Computed properties of Pb2SnNbO6 (R3m)

Pb2SnNbO6 was built from Pb2ZrNbO6 (R3m; itself made from Pb2ZrTiO6 by substitution) by replacing Zr by Sn.

How was it computed?
r2SCAN: meta-GGA DFT, gave the structure
HSE06: hybrid DFT, relaxed for itself

Computing times, on virtual CPUs of a shared AMD EPYC server
Method | k-points | One run
r2SCAN | 7×7×7 | 67 s on 1 CPU
r2SCAN+rVV10 | 7×7×7 | 42 s on 1 CPU
HSE03 | 7×7×7 | 47 s on 8 CPUs
HSE06 | 7×7×7 | 47 s on 8 CPUs
PBEsol+DMFT (w2dynamics) | 8×8×8 | not given
One run is the wall time to compute the 10-atom cell from scratch, at fixed geometry with those k-points, plus any analysis of its bands, orbitals and charges, which differs between methods. DMFT's k-points and times are for primitive cells, which can have fewer atoms, and one run covers its bands and all the iterations of its loop.

A machine-learned potential finds that this structure, once disturbed, distorts and gains at least 60 meV per atom. HSE06 tends to make a metal's bands too wide and its moments too large, so a GGA is often nearer to measurement. The density of states is a broadened average over interpolated bands, and can be 20% or more from the value at the Fermi level itself.

What does the calculation predict?
Property | Method and value
Formation energy (eV/atom) | r2SCAN gives −1.837, HSE06 gives −1.624
Volume per atom (Å³) | r2SCAN gives 14.11, HSE06 gives 14.70
Density of states at E_F (states/eV per atom) | r2SCAN gives 0.28, HSE06 gives 0.19
Highest phonon at Γ (cm⁻¹) | r2SCAN gives 574, HSE06 gives 652

It has no band gap in r2SCAN. It has none in HSE03 or HSE06 either. The machine-learned potential SevenNet-l3i5 disagrees on the volume per atom, giving 16.26 Å³. Dynamical mean-field theory (PBEsol+DMFT in w2dynamics; U = 3.1 eV and J = 0.48 eV on Nb d; a static U of 8 eV on O p) describes the paramagnet at 600 K. Such results depend on U and J, and some true Mott insulators stay metals. The paramagnet is a Fermi liquid. It has a mass enhancement of 1.2 and no large unscreened d moment.

What is known of its stability?
At 0 K, r2SCAN finds it unstable, with imaginary vibration at the zone centre (down to 62i cm⁻¹).

Where are the atoms?
The crystal is trigonal (R3m). Its primitive cell in JSON:
{"lattice_angstrom": [[2.9348, 1.6944, 4.7281], [-2.9348, 1.6944, 4.7281], [0.0, -3.3888, 4.7281]], "species": ["O", "O", "O", "O", "O", "O", "Sn", "Nb", "Pb", "Pb"], "fractional": [[0.7486, 0.2313, 0.7486], [0.2607, 0.7198, 0.2607], [0.7486, 0.7486, 0.2313], [0.2607, 0.2607, 0.7198], [0.2313, 0.7486, 0.7486], [0.7198, 0.2607, 0.2607], [0.0147, 0.0147, 0.0147], [0.5173, 0.5173, 0.5173], [0.7782, 0.7782, 0.7782], [0.2879, 0.2879, 0.2879]]}